Relaxed structures: In3Ga2AsSb4

In In3Ga2AsSb4, every Ga atom was replaced by B or Al. Each began in the structure of In3Ga2AsSb4, and the atoms and the lattice relaxed within its symmetry.

In3Ga2AsSb4 (R3m), relaxed in LDA (VASP):
{"group": "R3m", "cell": {"a": 4.396, "c": 53.896}, "sites": [["As", "3a", 0, 0, 0.4488], ["Ga", "3a", 0, 0, 0.1976], ["Ga", "3a", 0, 0, 0.4035], ["In", "3a", 0, 0, 0.0033], ["In", "3a", 0, 0, 0.599], ["In", "3a", 0, 0, 0.797], ["Sb", "3a", 0, 0, 0.055], ["Sb", "3a", 0, 0, 0.2463], ["Sb", "3a", 0, 0, 0.6505], ["Sb", "3a", 0, 0, 0.8491]]}

In3Ga2AsSb4 (R3m), relaxed in r2SCAN+SOC (our DFT code):
{"group": "R3m", "cell": {"a": 4.453, "c": 54.661}, "sites": [["As", "3a", 0, 0, 0.5513], ["Ga", "3a", 0, 0, 0.5964], ["Ga", "3a", 0, 0, 0.8023], ["In", "3a", 0, 0, 0.203], ["In", "3a", 0, 0, 0.4011], ["In", "3a", 0, 0, 0.9968], ["Sb", "3a", 0, 0, 0.1509], ["Sb", "3a", 0, 0, 0.3495], ["Sb", "3a", 0, 0, 0.7537], ["Sb", "3a", 0, 0, 0.945]]}

In3Ga2AsSb4 (R3m), relaxed in PBEsol0+SOC (our DFT code):
{"group": "R3m", "cell": {"a": 4.396, "c": 53.959}, "sites": [["As", "3a", 0, 0, 0.4487], ["Ga", "3a", 0, 0, 0.1979], ["Ga", "3a", 0, 0, 0.4034], ["In", "3a", 0, 0, 0.003], ["In", "3a", 0, 0, 0.5989], ["In", "3a", 0, 0, 0.7972], ["Sb", "3a", 0, 0, 0.0547], ["Sb", "3a", 0, 0, 0.2465], ["Sb", "3a", 0, 0, 0.6504], ["Sb", "3a", 0, 0, 0.8492]]}

In3B2AsSb4 (R3m), unstable to distortion according to a learned potential, relaxed in PBEsol (our DFT code):
{"group": "R3m", "cell": {"a": 4.14, "c": 52.963}, "sites": [["As", "3a", 0, 0, 0.4451], ["B", "3a", 0, 0, 0.1967], ["B", "3a", 0, 0, 0.406], ["In", "3a", 0, 0, 0.0074], ["In", "3a", 0, 0, 0.5972], ["In", "3a", 0, 0, 0.7977], ["Sb", "3a", 0, 0, 0.0601], ["Sb", "3a", 0, 0, 0.2395], ["Sb", "3a", 0, 0, 0.6493], ["Sb", "3a", 0, 0, 0.851]]}

In3B2AsSb4 (R3m), unstable to distortion according to a learned potential, relaxed in HSE06 (our DFT code):
{"group": "R3m", "cell": {"a": 4.175, "c": 52.795}, "sites": [["As", "3a", 0, 0, 0.5547], ["B", "3a", 0, 0, 0.594], ["B", "3a", 0, 0, 0.8028], ["In", "3a", 0, 0, 0.2025], ["In", "3a", 0, 0, 0.403], ["In", "3a", 0, 0, 0.9934], ["Sb", "3a", 0, 0, 0.1489], ["Sb", "3a", 0, 0, 0.3506], ["Sb", "3a", 0, 0, 0.7599], ["Sb", "3a", 0, 0, 0.9402]]}

In3Al2AsSb4 (R3m), relaxed in LDA (VASP):
{"group": "R3m", "cell": {"a": 4.416, "c": 53.977}, "sites": [["Al", "3a", 0, 0, 0.5965], ["Al", "3a", 0, 0, 0.8024], ["As", "3a", 0, 0, 0.5512], ["In", "3a", 0, 0, 0.2031], ["In", "3a", 0, 0, 0.4009], ["In", "3a", 0, 0, 0.997], ["Sb", "3a", 0, 0, 0.1511], ["Sb", "3a", 0, 0, 0.3494], ["Sb", "3a", 0, 0, 0.7533], ["Sb", "3a", 0, 0, 0.9452]]}

In3Al2AsSb4 (R3m), relaxed in r2SCAN+SOC (our DFT code):
{"group": "R3m", "cell": {"a": 4.464, "c": 54.642}, "sites": [["Al", "3a", 0, 0, 0.1976], ["Al", "3a", 0, 0, 0.4036], ["As", "3a", 0, 0, 0.4486], ["In", "3a", 0, 0, 0.0031], ["In", "3a", 0, 0, 0.599], ["In", "3a", 0, 0, 0.797], ["Sb", "3a", 0, 0, 0.0549], ["Sb", "3a", 0, 0, 0.2465], ["Sb", "3a", 0, 0, 0.6506], ["Sb", "3a", 0, 0, 0.849]]}

In3Al2AsSb4 (R3m), relaxed in HSE06 (our DFT code):
{"group": "R3m", "cell": {"a": 4.46, "c": 54.58}, "sites": [["Al", "3a", 0, 0, 0.1977], ["Al", "3a", 0, 0, 0.4035], ["As", "3a", 0, 0, 0.4486], ["In", "3a", 0, 0, 0.003], ["In", "3a", 0, 0, 0.599], ["In", "3a", 0, 0, 0.7971], ["Sb", "3a", 0, 0, 0.0548], ["Sb", "3a", 0, 0, 0.2465], ["Sb", "3a", 0, 0, 0.6506], ["Sb", "3a", 0, 0, 0.8491]]}

In3Al2AsSb4 (R3m), relaxed in PBEsol0+SOC (our DFT code):
{"group": "R3m", "cell": {"a": 4.413, "c": 54.009}, "sites": [["Al", "3a", 0, 0, 0.1978], ["Al", "3a", 0, 0, 0.4034], ["As", "3a", 0, 0, 0.4487], ["In", "3a", 0, 0, 0.0029], ["In", "3a", 0, 0, 0.5991], ["In", "3a", 0, 0, 0.7971], ["Sb", "3a", 0, 0, 0.0547], ["Sb", "3a", 0, 0, 0.2467], ["Sb", "3a", 0, 0, 0.6506], ["Sb", "3a", 0, 0, 0.849]]}

In3Al2AsSb4 (R3m), held on the lattice of In3Ga2AsSb4, relaxed in r2SCAN (our DFT code):
{"group": "R3m", "cell": {"a": 4.456, "c": 54.63}, "sites": [["Al", "3a", 0, 0, 0.5964], ["Al", "3a", 0, 0, 0.8023], ["As", "3a", 0, 0, 0.5514], ["In", "3a", 0, 0, 0.203], ["In", "3a", 0, 0, 0.401], ["In", "3a", 0, 0, 0.9969], ["Sb", "3a", 0, 0, 0.151], ["Sb", "3a", 0, 0, 0.3495], ["Sb", "3a", 0, 0, 0.7536], ["Sb", "3a", 0, 0, 0.9451]]}

In3Al2AsSb4 (R3m), held on the lattice of In3Ga2AsSb4, relaxed in PBEsol (our DFT code):
{"group": "R3m", "cell": {"a": 4.44, "c": 54.278}, "sites": [["Al", "3a", 0, 0, 0.1976], ["Al", "3a", 0, 0, 0.4036], ["As", "3a", 0, 0, 0.4488], ["In", "3a", 0, 0, 0.0031], ["In", "3a", 0, 0, 0.5991], ["In", "3a", 0, 0, 0.7969], ["Sb", "3a", 0, 0, 0.0549], ["Sb", "3a", 0, 0, 0.2465], ["Sb", "3a", 0, 0, 0.6506], ["Sb", "3a", 0, 0, 0.849]]}

In3Al2AsSb4 (R3m), held on the lattice of In3Ga2AsSb4, relaxed in HSE06 (our DFT code):
{"group": "R3m", "cell": {"a": 4.455, "c": 54.606}, "sites": [["Al", "3a", 0, 0, 0.1978], ["Al", "3a", 0, 0, 0.4035], ["As", "3a", 0, 0, 0.4486], ["In", "3a", 0, 0, 0.003], ["In", "3a", 0, 0, 0.599], ["In", "3a", 0, 0, 0.7971], ["Sb", "3a", 0, 0, 0.0548], ["Sb", "3a", 0, 0, 0.2465], ["Sb", "3a", 0, 0, 0.6505], ["Sb", "3a", 0, 0, 0.8491]]}
